Trigonal Ag2PdAl3 from first principles

Ag2PdAl3 was derived from Ag2CuIn3 (P3m1; itself made from Ag by substitution) by replacing In by Al, then replacing Cu by Pd.

PBEsol: plane-wave DFT (VASP), gave the structure
MACE-MPA-0: machine-learned potential, relaxed for itself

Computing times, on virtual CPUs of a shared Intel Xeon server
Method | k-points | One run
PBEsol (VASP) | 15×15×3 | 69 s on 1 CPU
r2SCAN (VASP) | 15×15×3 | 2.1 min on 8 CPUs
r2SCAN-L (VASP) | 15×15×3 | 2.5 min on 2 CPUs
MACE-MPA-0 | n/a | under 1 s on 1 CPU
One run is the wall time to compute the 6-atom cell from scratch, at fixed geometry with those k-points, plus any analysis of its bands, orbitals and charges, which differs between methods.

The density of states is a broadened average over interpolated bands, and can be 20% or more from the value at the Fermi level itself.

Trigonal, P3m1 (No. 156), with a = 2.912 Å, c = 12.933 Å
Pd 1b (1/3, 2/3, 0.0968)
Ag 1c (2/3, 1/3, 0.5825), 1c (2/3, 1/3, 0.9173)
Al 1c (2/3, 1/3, 0.2392), 1b (1/3, 2/3, 0.4112), 1b (1/3, 2/3, 0.7529)

At 0 K, MACE-MPA-0 finds no imaginary vibration in a supercell of 24 atoms.

Property | Method and value
Formation energy (eV/atom) | PBEsol gives −0.200, MACE-MPA-0 gives −0.194
Volume per atom (Å³) | PBEsol gives 15.83, MACE-MPA-0 gives 16.47
Bulk modulus (GPa) | MACE-MPA-0 gives 78
Density of states at E_F (states/eV per atom) | PBEsol gives 0.29

It has no band gap in PBEsol. With 20×20×4 k-points in place of 15×15×3, PBEsol gives a density of states at E_F of 0.33 states/eV per atom. The force field EAM disagrees on the bulk modulus, giving 112 GPa. RPA@r2SCAN in the program VASP has no result, as it didn't converge within the allowed steps.